Relaxed structures: C6H2Br2N2O

Hydrostatic pressure was applied to C6H2Br2N2O. The atoms and the lattice relaxed at each pressure.

C6H2Br2N2O (P212121), relaxed in r2SCAN+D3(BJ)-ATM:
{"group": "P2_12_12_1", "cell": {"a": 4.112, "b": 6.611, "c": 27.148}, "sites": [["Br", "4a", 0.2276, 0.2485, 0.7332], ["Br", "4a", 0.25, 0.9916, 0.4888], ["C", "4a", 0.0797, 0.4333, 0.1024], ["C", "4a", 0.0801, 0.3041, 0.3565], ["C", "4a", 0.1121, 0.6792, 0.1711], ["C", "4a", 0.1142, 0.0683, 0.4256], ["C", "4a", 0.1899, 0.2503, 0.4046], ["C", "4a", 0.1962, 0.4898, 0.1503], ["H", "4a", 0.152, 0.4493, 0.3418], ["H", "4a", 0.1634, 0.6418, 0.9248], ["N", "4a", 0.1217, 0.6579, 0.6676], ["N", "4a", 0.1893, 0.251, 0.0918], ["O", "4a", 0.1281, 0.8027, 0.6317]]}

C6H2Br2N2O (P212121), at 1 GPa, relaxed in r2SCAN+D3(BJ):
{"group": "P2_12_12_1", "cell": {"a": 3.939, "b": 6.435, "c": 26.785}, "sites": [["Br", "4a", 0.2241, 0.0046, 0.9902], ["Br", "4a", 0.235, 0.2547, 0.7356], ["C", "4a", 0.0609, 0.4292, 0.102], ["C", "4a", 0.0968, 0.6763, 0.1726], ["C", "4a", 0.1001, 0.3078, 0.355], ["C", "4a", 0.1371, 0.0712, 0.426], ["C", "4a", 0.1821, 0.4831, 0.1508], ["C", "4a", 0.2129, 0.2573, 0.4041], ["H", "4a", 0.1375, 0.6293, 0.9242], ["H", "4a", 0.1732, 0.4559, 0.3394], ["N", "4a", 0.1298, 0.6706, 0.6677], ["N", "4a", 0.1723, 0.2422, 0.0906], ["O", "4a", 0.1381, 0.8168, 0.6308]]}

C6H2Br2N2O (P212121), at 1 GPa, relaxed in r2SCAN+D3(BJ)-ATM:
{"group": "P2_12_12_1", "cell": {"a": 3.954, "b": 6.455, "c": 26.812}, "sites": [["Br", "4a", 0.2253, 0.005, 0.9901], ["Br", "4a", 0.2348, 0.254, 0.7354], ["C", "4a", 0.0614, 0.4296, 0.1021], ["C", "4a", 0.0973, 0.6766, 0.1724], ["C", "4a", 0.0993, 0.3074, 0.3552], ["C", "4a", 0.1362, 0.0708, 0.4259], ["C", "4a", 0.1824, 0.4838, 0.1508], ["C", "4a", 0.212, 0.2565, 0.4041], ["H", "4a", 0.1386, 0.6307, 0.9243], ["H", "4a", 0.1723, 0.4552, 0.3396], ["N", "4a", 0.13, 0.6692, 0.6677], ["N", "4a", 0.1725, 0.2431, 0.0908], ["O", "4a", 0.1384, 0.8153, 0.6309]]}

C6H2Br2N2O (P212121), at 2 GPa, relaxed in r2SCAN+D3(BJ):
{"group": "P2_12_12_1", "cell": {"a": 3.829, "b": 6.369, "c": 26.583}, "sites": [["Br", "4a", 0.2111, 0.003, 0.9911], ["Br", "4a", 0.2381, 0.2624, 0.7371], ["C", "4a", 0.0508, 0.4257, 0.1017], ["C", "4a", 0.0893, 0.6716, 0.1735], ["C", "4a", 0.1095, 0.3069, 0.3542], ["C", "4a", 0.1485, 0.0715, 0.4263], ["C", "4a", 0.1747, 0.4771, 0.1511], ["C", "4a", 0.2235, 0.2592, 0.4039], ["H", "4a", 0.126, 0.6244, 0.9241], ["H", "4a", 0.1826, 0.4559, 0.3381], ["N", "4a", 0.1346, 0.6799, 0.6678], ["N", "4a", 0.1624, 0.2366, 0.0899], ["O", "4a", 0.1445, 0.8258, 0.6303]]}

C6H2Br2N2O (P212121), at 2 GPa, relaxed in r2SCAN+D3(BJ)-ATM:
{"group": "P2_12_12_1", "cell": {"a": 3.842, "b": 6.382, "c": 26.605}, "sites": [["Br", "4a", 0.2111, 0.0031, 0.991], ["Br", "4a", 0.2379, 0.2613, 0.7369], ["C", "4a", 0.0508, 0.4263, 0.1018], ["C", "4a", 0.0896, 0.6723, 0.1733], ["C", "4a", 0.1092, 0.307, 0.3543], ["C", "4a", 0.1483, 0.0715, 0.4263], ["C", "4a", 0.1747, 0.478, 0.151], ["C", "4a", 0.2234, 0.2589, 0.4039], ["H", "4a", 0.1259, 0.6252, 0.9241], ["H", "4a", 0.1824, 0.4558, 0.3382], ["N", "4a", 0.1351, 0.6785, 0.6678], ["N", "4a", 0.162, 0.2375, 0.09], ["O", "4a", 0.1453, 0.8244, 0.6304]]}

C6H2Br2N2O (P212121), at 3 GPa, relaxed in r2SCAN+D3(BJ):
{"group": "P2_12_12_1", "cell": {"a": 3.753, "b": 6.317, "c": 26.4}, "sites": [["Br", "4a", 0.1979, 0.0017, 0.9918], ["Br", "4a", 0.2405, 0.2656, 0.7381], ["C", "4a", 0.0412, 0.4244, 0.1016], ["C", "4a", 0.0828, 0.6701, 0.174], ["C", "4a", 0.1182, 0.3079, 0.3537], ["C", "4a", 0.1597, 0.0727, 0.4266], ["C", "4a", 0.1681, 0.4745, 0.1513], ["C", "4a", 0.234, 0.2618, 0.4038], ["H", "4a", 0.1142, 0.6199, 0.924], ["H", "4a", 0.1914, 0.4577, 0.3371], ["N", "4a", 0.139, 0.6848, 0.6679], ["N", "4a", 0.1523, 0.2337, 0.0894], ["O", "4a", 0.1512, 0.8309, 0.6299]]}

C6H2Br2N2O (P212121), at 3 GPa, relaxed in rVV10:
{"group": "P2_12_12_1", "cell": {"a": 3.744, "b": 6.363, "c": 26.386}, "sites": [["Br", "4a", 0.201, 0.0027, 0.9932], ["Br", "4a", 0.237, 0.2723, 0.7397], ["C", "4a", 0.0414, 0.4215, 0.1013], ["C", "4a", 0.0834, 0.6653, 0.1746], ["C", "4a", 0.117, 0.3043, 0.3532], ["C", "4a", 0.1581, 0.0712, 0.4269], ["C", "4a", 0.1685, 0.4702, 0.1515], ["C", "4a", 0.2318, 0.2599, 0.4038], ["H", "4a", 0.1174, 0.6208, 0.9242], ["H", "4a", 0.1904, 0.4538, 0.3363], ["N", "4a", 0.1384, 0.6896, 0.6685], ["N", "4a", 0.1503, 0.2304, 0.0886], ["O", "4a", 0.1507, 0.8375, 0.6299]]}

C6H2Br2N2O (P212121), at 3 GPa, relaxed in r2SCAN+D3(BJ)-ATM:
{"group": "P2_12_12_1", "cell": {"a": 3.763, "b": 6.328, "c": 26.421}, "sites": [["Br", "4a", 0.1982, 0.0019, 0.9916], ["Br", "4a", 0.2404, 0.2646, 0.7379], ["C", "4a", 0.0413, 0.4249, 0.1016], ["C", "4a", 0.0829, 0.6708, 0.1739], ["C", "4a", 0.1179, 0.308, 0.3538], ["C", "4a", 0.1594, 0.0727, 0.4265], ["C", "4a", 0.168, 0.4754, 0.1512], ["C", "4a", 0.2337, 0.2616, 0.4038], ["H", "4a", 0.1145, 0.6205, 0.924], ["H", "4a", 0.1911, 0.4576, 0.3373], ["N", "4a", 0.1395, 0.6835, 0.6679], ["N", "4a", 0.1523, 0.2345, 0.0895], ["O", "4a", 0.1516, 0.8297, 0.63]]}

C6H2Br2N2O (P212121), at 4 GPa, relaxed in r2SCAN+D3(BJ):
{"group": "P2_12_12_1", "cell": {"a": 3.674, "b": 6.288, "c": 26.309}, "sites": [["Br", "4a", 0.1922, 0.0009, 0.9923], ["Br", "4a", 0.2417, 0.273, 0.739], ["C", "4a", 0.0364, 0.4215, 0.1013], ["C", "4a", 0.0791, 0.6652, 0.1745], ["C", "4a", 0.1226, 0.3055, 0.3532], ["C", "4a", 0.1642, 0.4693, 0.1514], ["C", "4a", 0.1643, 0.0724, 0.4268], ["C", "4a", 0.2382, 0.262, 0.4037], ["H", "4a", 0.1098, 0.6179, 0.924], ["H", "4a", 0.1962, 0.4554, 0.3362], ["N", "4a", 0.1426, 0.6925, 0.668], ["N", "4a", 0.1468, 0.2296, 0.0889], ["O", "4a", 0.1557, 0.8379, 0.6296]]}

C6H2Br2N2O (P212121), at 4 GPa, relaxed in r2SCAN+D3(BJ)-ATM:
{"group": "P2_12_12_1", "cell": {"a": 3.692, "b": 6.293, "c": 26.31}, "sites": [["Br", "4a", 0.1915, 0.0011, 0.9922], ["Br", "4a", 0.2417, 0.2708, 0.7388], ["C", "4a", 0.036, 0.4224, 0.1014], ["C", "4a", 0.0791, 0.6668, 0.1744], ["C", "4a", 0.1227, 0.3065, 0.3533], ["C", "4a", 0.1642, 0.4709, 0.1514], ["C", "4a", 0.1651, 0.0726, 0.4267], ["C", "4a", 0.2388, 0.2622, 0.4037], ["H", "4a", 0.1091, 0.6181, 0.924], ["H", "4a", 0.1961, 0.4563, 0.3364], ["N", "4a", 0.1423, 0.6902, 0.668], ["N", "4a", 0.1465, 0.2307, 0.089], ["O", "4a", 0.1557, 0.8359, 0.6297]]}
